Crystal record: Rb2UO4 (Cmmm)

This crystal was modelled from Na2UO4 (Cmmm) by replacing Na by K, then replacing K by Rb.

We optimised the atoms and lattice with plane-wave r2SCAN in our DFT code, keeping the symmetry. We then ran the hybrid HSE06 (VASP) on the result. For comparison we relaxed it with PBEsol (VASP).

Computing times, on virtual CPUs of a shared AMD EPYC server
Method | k-points | One run
r2SCAN (our DFT code) | 4×4×7 | 42 s on 1 CPU
PBEsol (VASP) | 4×4×7 | not given
r2SCAN+D4 (our DFT code) | 4×4×7 | 25 s on 1 CPU
MS-PBEl (VASP) | 4×4×7 | not given
r2SCAN50 (VASP) | 2×2×4 | not given
HSE06 (VASP) | 2×2×4 | not given
HSE06+BSE (VASP) | 4×4×7 | not given
One run is the wall time to compute the 7-atom cell from scratch, at fixed geometry with those k-points, plus any analysis of its bands, orbitals and charges, which differs between methods. The time of a method with +BSE in its name includes its semilocal bands and screening, but not the run whose gap it borrows.

Spin-orbit coupling is left out of the properties listed below, though it is strong in a 5f shell. Spin-orbit coupling splits 5f bands by about 1 eV, so the gaps, masses and densities of states of a method without it are rough.

The crystal is orthorhombic (Cmmm). Its primitive cell in extended XYZ format, in Å:
7
Lattice="4.2624 -5.5215 0 4.2624 5.5215 0 0 0 3.5485" pbc="T T T"
O 1.307 0 1.774
O 4.262 3.6 0
O 7.217 0 1.774
O 4.262 -3.6 0
Rb 2.131 -2.761 1.774
Rb 2.131 2.761 1.774
U 0 0 0

Rb has 6 O at 2.88 to 2.90 Å; U has 6 O at 1.92 to 2.20 Å.

At 0 K, r2SCAN finds no imaginary vibration at the zone centre.

Property | Method and value
Band gap (eV) | r2SCAN gives 2.24, HSE06 gives 3.95, PBEsol gives 2.02
Formation energy (eV/atom) | r2SCAN gives −2.759, PBEsol gives −2.639
Volume per atom (Å³) | r2SCAN gives 23.86, PBEsol gives 23.31
Mean static permittivity | r2SCAN gives 7.1, PBEsol gives 7.2
Bulk modulus (GPa) | PBEsol gives 38
Harmonic-mean hole mass (m_e) | r2SCAN gives 3.17, PBEsol gives 3.12

In r2SCAN the gap is indirect; the valence edge is mainly O p; the conduction edge is mainly U f. r2SCAN50 typically makes a semiconductor's gap 2.2 eV too wide. The hybrid r2SCAN50 in the program VASP disagrees on the band gap, giving 7.66 eV.